Relaxed structures: ZrTi2Cr2N5

A uniaxial stress strained ZrTi2Cr2N5 along [0001]. Positive strain is tensile. The atoms and the rest of the lattice relaxed, so that the only stress is the imposed one.

ZrTi2Cr2N5 (R3m), spin-polarized, relaxed in PBE (VASP):
{"group": "R3m", "cell": {"a": 3.061, "c": 36.136}, "sites": [["Cr", "3a", 0, 0, 0.1962], ["Cr", "3a", 0, 0, 0.4021], ["N", "3a", 0, 0, 0.0994], ["N", "3a", 0, 0, 0.3042], ["N", "3a", 0, 0, 0.4986], ["N", "3a", 0, 0, 0.7038], ["N", "3a", 0, 0, 0.8939], ["Ti", "3a", 0, 0, 0.0039], ["Ti", "3a", 0, 0, 0.7991], ["Zr", "3a", 0, 0, 0.5989]]}

ZrTi2Cr2N5 (R3m), +1% uniaxial strain along [0001], spin-polarized, relaxed in PBE (VASP):
{"group": "R3m", "cell": {"a": 3.053, "c": 36.495}, "sites": [["Cr", "3a", 0, 0, 0.5979], ["Cr", "3a", 0, 0, 0.8037], ["N", "3a", 0, 0, 0.1062], ["N", "3a", 0, 0, 0.2962], ["N", "3a", 0, 0, 0.5015], ["N", "3a", 0, 0, 0.6957], ["N", "3a", 0, 0, 0.9006], ["Ti", "3a", 0, 0, 0.2009], ["Ti", "3a", 0, 0, 0.9964], ["Zr", "3a", 0, 0, 0.4009]]}

ZrTi2Cr2N5 (R3m), +2% uniaxial strain along [0001], spin-polarized, relaxed in PBE (VASP):
{"group": "R3m", "cell": {"a": 3.045, "c": 36.856}, "sites": [["Cr", "3a", 0, 0, 0.5978], ["Cr", "3a", 0, 0, 0.8037], ["N", "3a", 0, 0, 0.1062], ["N", "3a", 0, 0, 0.2963], ["N", "3a", 0, 0, 0.5016], ["N", "3a", 0, 0, 0.6956], ["N", "3a", 0, 0, 0.9006], ["Ti", "3a", 0, 0, 0.2009], ["Ti", "3a", 0, 0, 0.9965], ["Zr", "3a", 0, 0, 0.4008]]}

ZrTi2Cr2N5 (R3m), +3% uniaxial strain along [0001], spin-polarized, relaxed in PBE (VASP):
{"group": "R3m", "cell": {"a": 3.038, "c": 37.217}, "sites": [["Cr", "3a", 0, 0, 0.1964], ["Cr", "3a", 0, 0, 0.4022], ["N", "3a", 0, 0, 0.0994], ["N", "3a", 0, 0, 0.3045], ["N", "3a", 0, 0, 0.4983], ["N", "3a", 0, 0, 0.7036], ["N", "3a", 0, 0, 0.8937], ["Ti", "3a", 0, 0, 0.0033], ["Ti", "3a", 0, 0, 0.7991], ["Zr", "3a", 0, 0, 0.5993]]}

ZrTi2Cr2N5 (R3m), +3% uniaxial strain along [0001], other dimensions held, spin-polarized, relaxed in PBE (VASP):
{"group": "R3m", "cell": {"a": 3.061, "c": 37.217}, "sites": [["Cr", "3a", 0, 0, 0.5978], ["Cr", "3a", 0, 0, 0.8037], ["N", "3a", 0, 0, 0.106], ["N", "3a", 0, 0, 0.2964], ["N", "3a", 0, 0, 0.5016], ["N", "3a", 0, 0, 0.6957], ["N", "3a", 0, 0, 0.9005], ["Ti", "3a", 0, 0, 0.2009], ["Ti", "3a", 0, 0, 0.9968], ["Zr", "3a", 0, 0, 0.4007]]}
